Computed properties of Fe4Co4CN (P4/mmm)

Fe4Co4CN was built from Mn4Co4CO (P4/mmm; itself made from Fe4N by substitution) by replacing O by N, then replacing Mn by Fe.

How was it computed?
The DFT code relaxed the cell in PBEsol, with the DFT code's soft PAW datasets, plane waves to 420 eV, Gaussian smearing of 0.1 eV. That geometry also served for the hybrid HSE06 and r2SCAN. A copy was also relaxed with the machine-learned potential MACE-MPA-0.

Computing times, on virtual CPUs of a shared Intel Xeon (Granite Rapids) server
Method | k-points | One run
PBEsol | 8×8×4 | 99 s on 2 CPUs
r2SCAN | 8×8×4 | 2.5 min on 2 CPUs
HSE06 | 5×5×2 | 2.7 min on 4 CPUs
MACE-MPA-0 | n/a | under 1 s on 1 CPU
One run is the wall time to compute the 10-atom cell from scratch, at fixed geometry with those k-points, plus any analysis of its bands, orbitals and charges, which differs between methods.

A machine-learned potential finds that this structure, once disturbed, distorts and gains at least 8 meV per atom. The density of states is a broadened average over interpolated bands, and can be 20% or more from the value at the Fermi level itself. The formation energy's elemental references include diamond-cubic C. The spins were started parallel, and another order may lie lower.

Where are the atoms?
The crystal is tetragonal, P4/mmm (No. 123), with a = 3.670 Å, c = 7.388 Å. Its sites are C 1d (1/2, 1/2, 1/2); N 1c (1/2, 1/2, 0); Fe 2h (1/2, 1/2, 0.251), 2f (0, 1/2, 0); Co 2g (0, 0, 0.248), 2e (0, 1/2, 1/2).

What is known of its stability?
At 0 K, MACE-MPA-0 finds it unstable, with imaginary vibration in a supercell of 40 atoms (down to 42i cm⁻¹). In PBEsol it is unstable against its elements.

What does the calculation predict?
Property | Method and value
Formation energy (eV/atom) | PBEsol gives 0.023, MACE-MPA-0 gives 0.073
Spin moment per atom (μB) | PBEsol gives 1.30, HSE06 gives 1.90, r2SCAN gives 1.68
Volume per atom (Å³) | PBEsol gives 9.95, MACE-MPA-0 gives 10.44
Bulk modulus (GPa) | MACE-MPA-0 gives 207
Density of states at E_F (states/eV per atom) | PBEsol gives 1.11, r2SCAN gives 0.70

It has no band gap in PBEsol, and the states at the Fermi level are mainly Co d and Fe d.